Relaxed structures: Zr4AuSnC2

One point defect at a time was put into Zr4AuSnC2: C vacancy; Sn vacancy; H interstitial. The perfect cell has 32 atoms. Its lattice was held, and the atoms relaxed.

Zr4AuSnC2 (P-6m2), relaxed in PBEsol:
{"group": "P-6m2", "cell": {"a": 3.32, "c": 14.294}, "sites": [["Au", "1a", 0, 0, 0], ["C", "2i", "2/3", "1/3", 0.2441], ["Sn", "1d", "1/3", "2/3", 0.5], ["Zr", "2g", 0, 0, 0.3314], ["Zr", "2h", "1/3", "2/3", 0.1551]]}

A neutral C vacancy in Zr4AuSnC2 (P-6m2), 32-atom cell, relaxed in r2SCAN:
{"group": "P3m1", "cell": {"a": 6.717, "c": 14.367}, "sites": [["Au", "1c", "2/3", "1/3", 0.9981], ["Au", "3d", 0.1626, 0.3251, 0.0014], ["C", "1a", 0, 0, 0.7559], ["C", "3d", 0.0005, 0.5003, 0.7566], ["C", "3d", 0.0006, 0.5003, 0.2429], ["Sn", "1b", "1/3", "2/3", 0.5014], ["Sn", "3d", 0.3325, 0.1663, 0.4999], ["Zr", "1b", "1/3", "2/3", 0.1548], ["Zr", "1b", "1/3", "2/3", 0.8473], ["Zr", "1c", "2/3", "1/3", 0.3309], ["Zr", "1c", "2/3", "1/3", 0.6693], ["Zr", "3d", 0.1669, 0.3338, 0.6693], ["Zr", "3d", 0.1721, 0.3442, 0.3318], ["Zr", "3d", 0.3336, 0.1668, 0.8452], ["Zr", "3d", 0.3487, 0.1744, 0.1524]]}

A neutral C vacancy in Zr4AuSnC2 (P-6m2), 32-atom cell, relaxed in PBEsol:
{"group": "P3m1", "cell": {"a": 6.639, "c": 14.294}, "sites": [["Au", "1c", "2/3", "1/3", 0.9984], ["Au", "3d", 0.1618, 0.3235, 0.0013], ["C", "1a", 0, 0, 0.7562], ["C", "3d", 0.0006, 0.5003, 0.2429], ["C", "3d", 0.0007, 0.5004, 0.7568], ["Sn", "1b", "1/3", "2/3", 0.5012], ["Sn", "3d", 0.3325, 0.1663, 0.4998], ["Zr", "1b", "1/3", "2/3", 0.1542], ["Zr", "1b", "1/3", "2/3", 0.8473], ["Zr", "1c", "2/3", "1/3", 0.331], ["Zr", "1c", "2/3", "1/3", 0.6692], ["Zr", "3d", 0.1669, 0.3338, 0.6692], ["Zr", "3d", 0.1719, 0.3439, 0.3317], ["Zr", "3d", 0.3338, 0.1669, 0.845], ["Zr", "3d", 0.348, 0.174, 0.1527]]}

A neutral Sn vacancy in Zr4AuSnC2 (P-6m2), 32-atom cell, relaxed in r2SCAN:
{"group": "P-6m2", "cell": {"a": 6.717, "c": 14.367}, "sites": [["Au", "1c", "1/3", "2/3", 0], ["Au", "3j", 0.3352, 0.1676, 0], ["C", "2i", "2/3", "1/3", 0.2487], ["C", "6n", 0.1672, 0.3343, 0.2463], ["Sn", "3k", 0.5028, 0.0056, 0.5], ["Zr", "2g", 0, 0, 0.1569], ["Zr", "2h", "1/3", "2/3", 0.3331], ["Zr", "6n", 0.0013, 0.5006, 0.1567], ["Zr", "6n", 0.3315, 0.1658, 0.3327]]}

A neutral Sn vacancy in Zr4AuSnC2 (P-6m2), 32-atom cell, relaxed in PBEsol:
{"group": "P-6m2", "cell": {"a": 6.639, "c": 14.294}, "sites": [["Au", "1a", 0, 0, 0], ["Au", "3j", 0.0035, 0.5018, 0], ["C", "2h", "1/3", "2/3", 0.2482], ["C", "6n", 0.3329, 0.1665, 0.246], ["Sn", "3k", 0.169, 0.338, 0.5], ["Zr", "2g", 0, 0, 0.3328], ["Zr", "2i", "2/3", "1/3", 0.1566], ["Zr", "6n", 0.1662, 0.3324, 0.1569], ["Zr", "6n", 0.5007, 0.0015, 0.3327]]}

A neutral H interstitial in Zr4AuSnC2 (P-6m2), 32-atom cell, relaxed in r2SCAN:
{"group": "P3m1", "cell": {"a": 6.717, "c": 14.367}, "sites": [["Au", "1c", "2/3", "1/3", 0.0008], ["Au", "3d", 0.1695, 0.3391, 0.0005], ["C", "1a", 0, 0, 0.233], ["C", "1a", 0, 0, 0.7565], ["C", "3d", 0.0003, 0.5002, 0.7575], ["C", "3d", 0.0008, 0.5004, 0.2452], ["H", "1a", 0, 0, 0.3932], ["Sn", "1b", "1/3", "2/3", 0.4998], ["Sn", "3d", 0.3454, 0.1727, 0.5033], ["Zr", "1b", "1/3", "2/3", 0.156], ["Zr", "1b", "1/3", "2/3", 0.8448], ["Zr", "1c", "2/3", "1/3", 0.3316], ["Zr", "1c", "2/3", "1/3", 0.6727], ["Zr", "3d", 0.1636, 0.3273, 0.3326], ["Zr", "3d", 0.1663, 0.3327, 0.669], ["Zr", "3d", 0.3321, 0.1661, 0.8466], ["Zr", "3d", 0.334, 0.167, 0.1544]]}

A neutral H interstitial in Zr4AuSnC2 (P-6m2), 32-atom cell, relaxed in PBEsol:
{"group": "P3m1", "cell": {"a": 6.639, "c": 14.294}, "sites": [["Au", "1c", "2/3", "1/3", 0.0006], ["Au", "3d", 0.1692, 0.3384, 0.0006], ["C", "1a", 0, 0, 0.235], ["C", "1a", 0, 0, 0.7566], ["C", "3d", 0.0002, 0.5001, 0.7575], ["C", "3d", 0.0003, 0.5002, 0.2449], ["H", "1a", 0, 0, 0.395], ["Sn", "1b", "1/3", "2/3", 0.4999], ["Sn", "3d", 0.3434, 0.1717, 0.503], ["Zr", "1b", "1/3", "2/3", 0.1559], ["Zr", "1b", "1/3", "2/3", 0.8448], ["Zr", "1c", "2/3", "1/3", 0.3319], ["Zr", "1c", "2/3", "1/3", 0.672], ["Zr", "3d", 0.1644, 0.3287, 0.3324], ["Zr", "3d", 0.1664, 0.3328, 0.6689], ["Zr", "3d", 0.3322, 0.1661, 0.8463], ["Zr", "3d", 0.3341, 0.1671, 0.1545]]}
